Relaxed structures: SrSc2Te4

In SrSc2Te4, one Te atom in 16 (next to 3 Sc) was replaced by S, Cl or Bi. All runs used one cell of 28 atoms, in which the atoms and the lattice relaxed.

SrSc2Te4 (P21/m), relaxed in PBE0-1/3:
{"group": "P2_1/m", "cell": {"a": 4.257, "b": 14.599, "c": 7.266, "beta": 107.02}, "sites": [["Sc", "4f", 0.3658, 0.0671, 0.7318], ["Sr", "2e", 0.1126, 0.25, 0.2253], ["Te", "2a", 0, 0, 0], ["Te", "2e", 0.4369, 0.25, 0.874], ["Te", "4f", 0.27, 0.6105, 0.5399]]}

SrSc2Te4 (P21/m), relaxed in HSE06:
{"group": "P2_1/m", "cell": {"a": 4.262, "b": 14.626, "c": 7.27, "beta": 107.04}, "sites": [["Sc", "4f", 0.366, 0.0671, 0.7322], ["Sr", "2e", 0.1127, 0.25, 0.2256], ["Te", "2a", 0, 0, 0], ["Te", "2e", 0.4367, 0.25, 0.8735], ["Te", "4f", 0.2698, 0.6106, 0.5396]]}

S substituting for Te (next to 3 Sc) in SrSc2Te4 (P21/m), 1 in 16, relaxed in r2SCAN:
28
Lattice="2.1224 6.92 0.0261 -8.494 0.0013 0.0023 4.243 0.0563 14.5919" pbc="T T T"
Te -4.25 0.153 0.117
Te 0.002 0.159 0.126
Sc 0.004 5.183 0.989
Sc -4.253 5.192 1.057
Te -6.38 3.291 1.62
Te -2.115 3.298 1.628
Sr -4.251 1.576 3.536
Sr 0.004 1.549 3.553
Te -0.01 6.045 3.718
Te -4.239 6.02 3.797
Te -2.119 3.116 5.694
Te 2.12 3.097 5.674
Sc 0.049 5.026 6.361
Sc -4.283 4.906 6.502
Te -2.139 6.802 7.442
Te 2.146 6.843 7.466
Sc -2.303 1.902 8.333
Sc 2.275 1.889 8.325
S -4.255 3.577 8.785
Te -0.008 3.627 8.911
Sr -2.18 5.321 10.702
Sr 2.172 5.352 10.669
Te -2.147 0.875 10.985
Te 2.141 0.92 10.989
Te 4.238 3.912 12.925
Te -0.003 3.939 12.959
Sc -2.114 2.026 13.601
Sc 2.102 2.034 13.625

S substituting for Te (next to 3 Sc) in SrSc2Te4 (P21/m), 1 in 16, relaxed in PBEsol:
28
Lattice="2.0935 6.7849 0.0256 -8.3754 0.0005 0.0022 4.1839 0.0552 14.4048" pbc="T T T"
Te -4.192 0.166 0.122
Te 0.003 0.177 0.127
Sc -4.196 5.108 1.043
Sc 0.007 5.098 0.97
Te -6.29 3.23 1.621
Te -2.086 3.242 1.631
Sr -4.189 1.539 3.487
Sr 0.002 1.507 3.499
Te -0.012 5.891 3.675
Te -4.176 5.867 3.761
Te -2.084 3.044 5.6
Te 2.088 3.019 5.577
Sc 0.056 4.921 6.296
Sc -4.227 4.793 6.439
Te -2.109 6.66 7.32
Te 2.115 6.727 7.365
Sc -2.269 1.846 8.216
Sc 2.247 1.839 8.212
S -4.194 3.505 8.699
Te -0.008 3.538 8.817
Sr -2.162 5.206 10.539
Sr 2.151 5.235 10.516
Te -2.118 0.866 10.849
Te 2.11 0.927 10.857
Te 4.179 3.856 12.748
Te -0.004 3.893 12.771
Sc -2.079 2.002 13.433
Sc 2.067 2.01 13.463

S substituting for Te (next to 3 Sc) in SrSc2Te4 (P21/m), 1 in 16, relaxed in PBE0-1/3:
28
Lattice="2.1134 6.8965 0.0245 -8.4581 0.0013 0.0016 4.2263 0.0525 14.5332" pbc="T T T"
Te -4.233 0.151 0.123
Te 0.003 0.156 0.129
Sc 0.004 5.156 0.981
Sc -4.234 5.164 1.052
Te -6.354 3.269 1.605
Te -2.105 3.275 1.614
Sr 0.004 1.53 3.539
Sr -4.233 1.561 3.522
Te -0.012 6.022 3.696
Te -4.221 5.996 3.78
Te -2.109 3.102 5.673
Te 2.11 3.082 5.652
Sc 0.048 5.009 6.329
Sc -4.264 4.887 6.473
Te -2.13 6.776 7.415
Te 2.138 6.821 7.437
Sc -2.288 1.899 8.296
Sc 2.263 1.89 8.285
S -4.237 3.566 8.736
Te -0.008 3.63 8.868
Sr 2.159 5.344 10.634
Sr -2.163 5.316 10.674
Te -2.133 0.876 10.937
Te 2.131 0.916 10.94
Te -0.001 3.926 12.916
Te 4.22 3.896 12.878
Sc -2.105 2.015 13.545
Sc 2.095 2.021 13.567

S substituting for Te (next to 3 Sc) in SrSc2Te4 (P21/m), 1 in 16, relaxed in HSE06:
28
Lattice="2.1163 6.901 0.0251 -8.4689 0.0012 0.0018 4.2314 0.0541 14.5557" pbc="T T T"
Te -4.238 0.156 0.126
Te 0.003 0.162 0.132
Sc 0.004 5.166 0.984
Sc -4.24 5.175 1.055
Te -6.362 3.277 1.61
Te -2.108 3.285 1.618
Sr 0.004 1.533 3.54
Sr -4.238 1.564 3.524
Te -0.012 6.023 3.705
Te -4.226 5.997 3.788
Te -2.111 3.104 5.68
Te 2.112 3.083 5.658
Sc 0.049 5.011 6.343
Sc -4.271 4.886 6.486
Te -2.132 6.777 7.426
Te 2.14 6.824 7.451
Sc -2.294 1.896 8.308
Sc 2.268 1.886 8.298
S -4.243 3.563 8.752
Te -0.008 3.623 8.884
Sr 2.162 5.345 10.646
Sr -2.167 5.317 10.684
Te -2.137 0.878 10.956
Te 2.134 0.919 10.96
Te -0.001 3.932 12.934
Te 4.226 3.903 12.898
Sc -2.107 2.021 13.567
Sc 2.098 2.027 13.59

Cl substituting for Te (next to 3 Sc) in SrSc2Te4 (P21/m), 1 in 16, spin-polarized, relaxed in r2SCAN:
28
Lattice="2.1252 6.9199 0.0209 -8.5162 0.0048 0.0087 4.2431 0.0468 14.5909" pbc="T T T"
Te -4.267 0.139 0.076
Te -0.002 0.154 0.112
Sc -4.271 5.194 0.987
Sc -0.003 5.2 0.969
Te -6.399 3.307 1.639
Te -2.131 3.309 1.636
Sr -4.264 1.601 3.517
Sr -0.003 1.607 3.543
Te -0.006 6.067 3.72
Te -4.266 6.057 3.761
Te -2.159 3.094 5.713
Te 2.154 3.107 5.705
Sc -0.012 5.005 6.347
Sc -4.253 5.015 6.367
Te -2.149 6.8 7.477
Te 2.142 6.776 7.474
Sc -2.091 1.725 8.287
Sc 2.1 1.727 8.276
Cl -4.25 3.637 8.809
Te 0.008 3.646 8.931
Sr -2.171 5.322 10.769
Sr 2.11 5.406 10.832
Te -2.2 0.92 10.98
Te 2.161 0.923 10.977
Te 4.234 3.902 12.919
Te -0.026 3.907 12.951
Sc -2.147 2.002 13.659
Sc 2.102 2.003 13.658

Cl substituting for Te (next to 3 Sc) in SrSc2Te4 (P21/m), 1 in 16, spin-polarized, relaxed in PBEsol:
28
Lattice="2.0943 6.7854 0.02 -8.3944 0.0053 0.01 4.18 0.0449 14.4098" pbc="T T T"
Te -4.207 0.151 0.075
Te -0.003 0.174 0.121
Sc -4.213 5.111 0.977
Sc -0.003 5.116 0.953
Te -6.309 3.251 1.642
Te -2.101 3.255 1.641
Sr -4.204 1.557 3.461
Sr -0.003 1.56 3.492
Te -4.205 5.898 3.723
Te -0.008 5.91 3.678
Te -2.125 3.011 5.615
Te 2.119 3.02 5.606
Sc -4.197 4.891 6.313
Sc -0.006 4.892 6.282
Te 2.109 6.64 7.38
Te -2.114 6.652 7.375
Sc -2.077 1.693 8.179
Sc 2.089 1.687 8.169
Cl -4.191 3.542 8.696
Te 0.012 3.564 8.842
Sr -2.15 5.212 10.614
Sr 2.08 5.316 10.684
Te -2.185 0.931 10.853
Te 2.14 0.94 10.852
Te 4.169 3.852 12.748
Te -0.029 3.859 12.77
Sc -2.117 1.982 13.5
Sc 2.065 1.983 13.502

Bi substituting for Te (next to 3 Sc) in SrSc2Te4 (P21/m), 1 in 16, relaxed in r2SCAN:
28
Lattice="2.1331 6.986 0.0275 -8.5378 0.0017 -0.0019 4.2721 0.0568 14.6692" pbc="T T T"
Te -4.271 0.111 0.077
Te 0.002 0.112 0.087
Sc -4.27 5.198 1.002
Sc -0.001 5.2 1.001
Te -6.406 3.308 1.63
Te -2.133 3.306 1.63
Sr -4.27 1.591 3.577
Sr -0.001 1.586 3.583
Te -4.269 6.118 3.715
Te -0.004 6.115 3.718
Te -2.141 3.154 5.691
Te 2.137 3.164 5.689
Sc -4.266 5.049 6.362
Sc -0.007 5.055 6.371
Te -2.143 6.868 7.45
Te 2.143 6.872 7.448
Sc -2.128 1.817 8.304
Sc 2.133 1.825 8.303
Te 0.002 3.719 8.964
Bi -4.265 3.669 9.07
Sr -2.12 5.474 10.91
Sr 2.125 5.482 10.898
Te -2.138 0.962 11.045
Te 2.15 0.955 11.047
Te 0.005 3.913 13.048
Te 4.27 3.912 13.042
Sc -2.13 2.018 13.7
Sc 2.138 2.013 13.696

Bi substituting for Te (next to 3 Sc) in SrSc2Te4 (P21/m), 1 in 16, relaxed in PBEsol:
28
Lattice="2.1034 6.8419 0.0251 -8.4206 0.0021 -0.0018 4.2134 0.051 14.4719" pbc="T T T"
Te -4.213 0.122 0.08
Te 0.002 0.123 0.088
Sc -4.211 5.105 0.982
Sc -0.004 5.101 0.971
Te -6.319 3.247 1.63
Te -2.104 3.242 1.629
Sr -4.213 1.545 3.519
Sr 0 1.539 3.519
Te -4.211 5.95 3.677
Te -0.005 5.951 3.666
Te -2.107 3.066 5.586
Te 2.102 3.078 5.585
Sc -4.205 4.919 6.3
Sc -0.01 4.939 6.292
Te -2.114 6.716 7.357
Te 2.113 6.713 7.355
Sc -2.091 1.763 8.174
Sc 2.097 1.773 8.173
Te 0.001 3.638 8.866
Bi -4.207 3.587 8.974
Sr -2.086 5.373 10.762
Sr 2.09 5.383 10.751
Te -2.11 0.984 10.896
Te 2.121 0.968 10.896
Te 4.211 3.843 12.833
Te 0.006 3.848 12.853
Sc -2.1 1.984 13.527
Sc 2.111 1.976 13.521

Bi substituting for Te (next to 3 Sc) in SrSc2Te4 (P21/m), 1 in 16, relaxed in HSE06:
28
Lattice="2.129 6.9459 0.0327 -8.5453 0.009 -0.0094 4.2888 0.0599 14.6261" pbc="T T T"
Te -4.274 0.122 0.074
Te 0.004 0.127 0.106
Sc -4.278 5.175 0.987
Sc -0.002 5.179 1.005
Te -6.416 3.301 1.616
Te -2.137 3.295 1.616
Sr -4.273 1.589 3.553
Sr -0.007 1.581 3.577
Te -4.28 6.097 3.694
Te -0.015 6.085 3.711
Te -2.162 3.136 5.682
Te 2.147 3.153 5.667
Sc -4.276 5.038 6.309
Sc -0.016 5.028 6.354
Te -2.163 6.804 7.447
Te 2.152 6.816 7.426
Sc -2.111 1.807 8.291
Sc 2.128 1.829 8.271
Te 0.008 3.692 8.929
Bi -4.26 3.611 9.094
Sr -2.111 5.442 10.862
Sr 2.14 5.468 10.853
Te -2.133 0.963 11.013
Te 2.192 0.962 11.009
Te 0.019 3.904 13.007
Te 4.288 3.907 13.012
Sc 2.152 2.013 13.65
Sc -2.118 2.02 13.656
